Relaxed structures: MnFeCo2Ni4

One point defect at a time was put into MnFeCo2Ni4: Fe-on-Mn antisite; Fe vacancy. The perfect cell has 32 atoms. Its lattice was held, and the atoms relaxed.

MnFeCo2Ni4 (P4mm), spin-polarized, relaxed in PBEsol:
{"group": "P4mm", "cell": {"a": 3.487, "c": 6.995}, "sites": [["Co", "2c", 0, 0.5, 0.2466], ["Fe", "1a", 0, 0, 0.0045], ["Mn", "1a", 0, 0, 0.4982], ["Ni", "1b", 0.5, 0.5, 0.5019], ["Ni", "1b", 0.5, 0.5, 0.998], ["Ni", "2c", 0, 0.5, 0.7521]]}

A neutral Fe-on-Mn antisite in MnFeCo2Ni4 (P4mm), 32-atom cell, spin-polarized, relaxed in PBEsol:
{"group": "I4mm", "cell": {"a": 6.974, "c": 13.989}, "sites": [["Co", "8d", 0, 0.2481, 0.3762], ["Co", "8d", 0, 0.2509, 0.8766], ["Fe", "2a", 0, 0, 0.2516], ["Fe", "2a", 0, 0, 0.4985], ["Fe", "2a", 0, 0, 0.9969], ["Fe", "4b", 0, 0.5, 0.4982], ["Mn", "2a", 0, 0, 0.751], ["Mn", "4b", 0, 0.5, 0.2505], ["Ni", "8c", 0.249, 0.249, 0.249], ["Ni", "8c", 0.2498, 0.2498, 0.501], ["Ni", "8d", 0, 0.2487, 0.1241], ["Ni", "8d", 0, 0.2503, 0.6241]]}

A neutral Fe-on-Mn antisite in MnFeCo2Ni4 (P4mm), 32-atom cell, spin-polarized, relaxed in r2SCAN:
{"group": "I4mm", "cell": {"a": 6.992, "c": 14.512}, "sites": [["Co", "8d", 0, 0.2475, 0.3767], ["Co", "8d", 0, 0.2506, 0.8774], ["Fe", "2a", 0, 0, 0.2504], ["Fe", "2a", 0, 0, 0.5007], ["Fe", "2a", 0, 0, 0.9997], ["Fe", "4b", 0, 0.5, 0.0001], ["Mn", "2a", 0, 0, 0.7485], ["Mn", "4b", 0, 0.5, 0.2483], ["Ni", "8c", 0.2479, 0.2479, 0.2469], ["Ni", "8c", 0.2499, 0.2499, 0.5035], ["Ni", "8d", 0, 0.248, 0.1235], ["Ni", "8d", 0, 0.2505, 0.623]]}

A neutral Fe vacancy in MnFeCo2Ni4 (P4mm), 32-atom cell, spin-polarized, relaxed in PBEsol:
{"group": "I4mm", "cell": {"a": 6.974, "c": 13.989}, "sites": [["Co", "8d", 0, 0.2439, 0.879], ["Co", "8d", 0, 0.2517, 0.3766], ["Fe", "2a", 0, 0, 0.4968], ["Fe", "4b", 0, 0.5, 0.4982], ["Mn", "2a", 0, 0, 0.2512], ["Mn", "2a", 0, 0, 0.7501], ["Mn", "4b", 0, 0.5, 0.2495], ["Ni", "8c", 0.2465, 0.2465, 0.0009], ["Ni", "8c", 0.2495, 0.2495, 0.7492], ["Ni", "8d", 0, 0.2474, 0.1233], ["Ni", "8d", 0, 0.25, 0.6232]]}

A neutral Fe vacancy in MnFeCo2Ni4 (P4mm), 32-atom cell, spin-polarized, relaxed in r2SCAN:
{"group": "I4mm", "cell": {"a": 6.992, "c": 14.512}, "sites": [["Co", "8d", 0, 0.2465, 0.88], ["Co", "8d", 0, 0.2517, 0.378], ["Fe", "2a", 0, 0, 0.499], ["Fe", "4b", 0, 0.5, 0.002], ["Mn", "2a", 0, 0, 0.2499], ["Mn", "2a", 0, 0, 0.7485], ["Mn", "4b", 0, 0.5, 0.2451], ["Ni", "8c", 0.2428, 0.2428, 0.0032], ["Ni", "8c", 0.2482, 0.2482, 0.7476], ["Ni", "8d", 0, 0.2463, 0.1228], ["Ni", "8d", 0, 0.2492, 0.6211]]}
